Computed properties of Cd2Al4Se7S (R3m)

Cd2Al4Se7S was modelled from CdAl2S4 (Fd-3m) by replacing 87.5% of the S by Se in an ordered pattern.

How was it computed?
The geometry is from LDA (VASP, 450 eV cutoff) under symmetry constraints. Single-point runs followed with the hybrid HSE06@PBE (GPAW). Values from the machine-learned potential PET-MAD-S 1.6 follow a separate relaxation.

Computing times, on virtual CPUs of a shared server
Method | k-points | One run
LDA (VASP) | 5×5×5 | not given
HSE06@PBE (GPAW) | 3×3×3 | 3.9 min on 4 CPUs
PET-MAD-S 1.6 | n/a | under 1 s on 1 CPU
One run is the wall time to compute the 14-atom cell from scratch, at fixed geometry with those k-points, plus any analysis of its bands, orbitals and charges, which differs between methods.

The HSE06@PBE k-mesh misses a band edge, which was reached by a step of 0.14 eV along the LDA bands. The formation energy's elemental references include the S8 molecule.

Where are the atoms?
data_Cd2Al4Se7S
_symmetry_space_group_name_H-M 'R3m'
_symmetry_Int_Tables_number 160
_cell_length_a 7.537
_cell_length_b 7.537
_cell_length_c 18.5
_cell_angle_alpha 90
_cell_angle_beta 90
_cell_angle_gamma 120
loop_
_atom_site_label
_atom_site_fract_x
_atom_site_fract_y
_atom_site_fract_z
Al1 0 0 0.6264
Al2 0.5022 0.0043 0.1261
Se1 0.3647 0.1823 0.0459
Se2 0.1837 0.3674 0.2052
Se3 0 0 0.3906
S1 0 0 0.857
Cd1 0 0 0.2529
Cd2 0 0 0.9915

What does the calculation predict?
Property | Method and value
Band gap (eV) | LDA gives 1.48, HSE06@PBE gives 2.53
Formation energy (eV/atom) | LDA gives −0.819, PET-MAD-S 1.6 gives −0.951
Volume per atom (Å³) | LDA gives 21.67, PET-MAD-S 1.6 gives 22.41
Bulk modulus (GPa) | PET-MAD-S 1.6 gives 74

In LDA the gap is nearly direct; the valence edge is mainly Se p; the conduction edge is mainly Cd s, Se s and Al s.

What is known of its stability?
At 0 K, PET-MAD-S 1.6 finds no imaginary vibration at the zone centre. Its LDA energy of mixing from CdAl2S4 and CdAl2Se4 in the I41/amd structure is +6 meV/atom.